Relaxed structures: Zr4CN3

The amount of S in Zr4CN3 was varied, by putting it in place of one N atom (site 2 of 2) in cells of 32 and 16 atoms. In each cell the atoms and the lattice relaxed.

Zr4CN3 (C2/m), relaxed in r2SCAN:
{"group": "C2/m", "cell": {"a": 12.343, "b": 3.212, "c": 5.559, "beta": 116.65}, "sites": [["C", "2d", 0, 0.5, 0.5], ["N", "2a", 0, 0, 0], ["N", "4i", 0.2482, 0, 0.2535], ["Zr", "4i", 0.1226, 0, 0.7898], ["Zr", "4i", 0.1243, 0.5, 0.2901]]}

S substituting for N (site 2 of 2) in Zr4CN3 (C2/m), 8.33% S, relaxed in r2SCAN:
{"group": "C2/m", "cell": {"a": 11.218, "b": 6.481, "c": 12.474, "beta": 116.62}, "sites": [["C", "4e", 0.25, 0.25, 0], ["C", "4i", 0.2499, 0.5, 0.4997], ["N", "2b", 0, 0.5, 0], ["N", "4h", 0, 0.2496, 0.5], ["N", "4i", 0.1261, 0.5, 0.2515], ["N", "4i", 0.1286, 0, 0.2516], ["N", "8j", 0.1241, 0.2525, 0.745], ["S", "2a", 0, 0, 0], ["Zr", "4i", 0.1064, 0.5, 0.8807], ["Zr", "4i", 0.1084, 0, 0.8664], ["Zr", "4i", 0.1429, 0, 0.6196], ["Zr", "4i", 0.1442, 0.5, 0.6224], ["Zr", "8j", 0.1055, 0.2497, 0.3781], ["Zr", "8j", 0.1556, 0.2623, 0.1353]]}

S substituting for N (site 2 of 2) in Zr4CN3 (C2/m), 8.33% S, relaxed in PBEsol:
{"group": "C2/m", "cell": {"a": 11.132, "b": 6.432, "c": 12.361, "beta": 116.65}, "sites": [["C", "4e", 0.25, 0.25, 0], ["C", "4i", 0.25, 0.5, 0.5], ["N", "2b", 0, 0.5, 0], ["N", "4h", 0, 0.2497, 0.5], ["N", "4i", 0.1265, 0.5, 0.2522], ["N", "4i", 0.1282, 0, 0.2516], ["N", "8j", 0.1239, 0.2524, 0.7451], ["S", "2a", 0, 0, 0], ["Zr", "4i", 0.1057, 0.5, 0.8794], ["Zr", "4i", 0.1077, 0, 0.8659], ["Zr", "4i", 0.1431, 0, 0.6202], ["Zr", "4i", 0.1443, 0.5, 0.6229], ["Zr", "8j", 0.1051, 0.2498, 0.3774], ["Zr", "8j", 0.1553, 0.2618, 0.1354]]}

S substituting for N (site 2 of 2) in Zr4CN3 (C2/m), 16.7% S, relaxed in r2SCAN:
16
Lattice="-3.7545 -1.6261 -5.0564 -6.2979 1.6375 -0.0111 2.5423 3.2819 -5.0577" pbc="T T T"
N -5.004 3.266 -8.875
Zr -0.767 1.657 -7.668
Zr -4.119 1.656 -7.359
N -6.248 1.632 -6.328
Zr -2.004 0.106 -5.295
Zr -1.957 3.203 -5.273
N -3.755 1.647 -5.063
Zr -5.553 0.09 -4.852
Zr -5.507 3.188 -4.831
N -1.262 1.661 -3.797
Zr -3.391 1.637 -2.767
C -5.026 0.006 -2.534
Zr -6.743 1.636 -2.457
C 1.271 1.641 -2.529
N -2.506 0.027 -1.25
S 0 0 0

S substituting for N (site 2 of 2) in Zr4CN3 (C2/m), 16.7% S, relaxed in PBEsol:
16
Lattice="-3.7179 -1.6154 -5.0096 -6.2426 1.6236 -0.0056 2.5246 3.2549 -5.0143" pbc="T T T"
N -4.958 3.241 -8.794
Zr -0.75 1.641 -7.604
Zr -4.085 1.639 -7.293
N -6.192 1.617 -6.268
Zr -1.982 0.098 -5.241
Zr -1.939 3.18 -5.221
N -3.718 1.632 -5.015
Zr -5.497 0.083 -4.808
Zr -5.454 3.165 -4.789
N -1.244 1.646 -3.762
Zr -3.351 1.625 -2.737
C -4.98 0.004 -2.508
C 1.262 1.627 -2.507
Zr -6.686 1.622 -2.425
N -2.478 0.022 -1.235
S 0 0 0
